Relaxed structures: ScLuO3

Biaxial strain was applied to ScLuO3 in the (0001) plane. Positive strain is tensile. The atoms and the rest of the lattice relaxed, so that the only stress is the imposed one.

ScLuO3 (P3m1), +1.2% biaxial strain in the (0001) plane, relaxed in PBE (VASP):
{"group": "P3m1", "cell": {"a": 3.526, "c": 5.637}, "sites": [["Lu", "1a", 0, 0, 0.7629], ["O", "1a", 0, 0, 0.3399], ["O", "1b", "1/3", "2/3", 0.995], ["O", "1c", "2/3", "1/3", 0.6377], ["Sc", "1c", "2/3", "1/3", 0.2645]]}

ScLuO3 (P3m1), +2.4% biaxial strain in the (0001) plane, relaxed in PBE (VASP):
{"group": "P3m1", "cell": {"a": 3.568, "c": 5.56}, "sites": [["Lu", "1a", 0, 0, 0.762], ["O", "1a", 0, 0, 0.3393], ["O", "1b", "1/3", "2/3", 0.9945], ["O", "1c", "2/3", "1/3", 0.6392], ["Sc", "1c", "2/3", "1/3", 0.2648]]}

ScLuO3 (P3m1), +3.6% biaxial strain in the (0001) plane, relaxed in PBE (VASP):
{"group": "P3m1", "cell": {"a": 3.61, "c": 5.483}, "sites": [["Lu", "1a", 0, 0, 0.7616], ["O", "1a", 0, 0, 0.3384], ["O", "1b", "1/3", "2/3", 0.9941], ["O", "1c", "2/3", "1/3", 0.641], ["Sc", "1c", "2/3", "1/3", 0.265]]}

ScLuO3 (P3m1), +3.6% biaxial strain in the (0001) plane, other dimensions held, relaxed in PBE (VASP):
{"group": "P3m1", "cell": {"a": 3.61, "c": 5.715}, "sites": [["Lu", "1a", 0, 0, 0.7626], ["O", "1a", 0, 0, 0.3396], ["O", "1b", "1/3", "2/3", 0.989], ["O", "1c", "2/3", "1/3", 0.6372], ["Sc", "1c", "2/3", "1/3", 0.2715]]}
